Tetragonal Al3FeCo2Ni2 from first principles

This crystal was derived from Fe2CoNi (P4/mmm; itself made from CoFe by substitution) by replacing 75% of the Fe by Al in an ordered pattern.

Method
Structure relaxed by PBEsol in the program VASP. Relaxed separately: the machine-learned potential SevenNet-l3i5.

Computing times, on virtual CPUs of a shared server
Method | k-points | One run
PBEsol (VASP) | 9×9×9 | 2.7 min on 2 CPUs
SevenNet-l3i5 | n/a | under 1 s on 1 CPU
One run is the wall time to compute the 8-atom cell from scratch, at fixed geometry with those k-points, plus any analysis of its bands, orbitals and charges, which differs between methods.

The density of states is a broadened average over interpolated bands, and can be 20% or more from the value at the Fermi level itself. Bulk Al3FeCo2Ni2 was computed with parallel spins. At its relaxed geometry under PBEsol, one antiparallel start ends within 15 meV per magnetic atom, so the true order is left open.

Structure
{"space_group": "I4mm (No. 107)", "abc_angstrom": [4.047, 4.047, 11.159], "angles": [90, 90, 90], "sites": [["Al", "2a", 0, 0, 0.3771], ["Al", "2a", 0, 0, 0.8719], ["Al", "2a", 0, 0, 0.1249], ["Fe", "2a", 0, 0, 0.6289], ["Co", "4b", 0, 0.5, 0.2473], ["Ni", "4b", 0, 0.5, 0.0013]]}

Stability
At 0 K, SevenNet-l3i5 finds no imaginary vibration in a supercell of 64 atoms. Its PBEsol energy of mixing from Fe2CoNi and Al2CoNi in the P4/mmm structure is −7 meV/atom.

Properties
Formation energy (eV/atom): PBEsol gives −0.480, SevenNet-l3i5 gives −0.494
Spin moment per atom (μB): PBEsol gives 0.62
Volume per atom (Å³): PBEsol gives 11.42, SevenNet-l3i5 gives 11.90
Bulk modulus (GPa): SevenNet-l3i5 gives 174
Density of states within 0.4 eV of E_F (states/eV per atom): PBEsol gives 0.63

It has no band gap in PBEsol, and the states at the Fermi level are mainly Co d, Ni d and Fe d. The force field EAM disagrees on the bulk modulus, giving 117 GPa.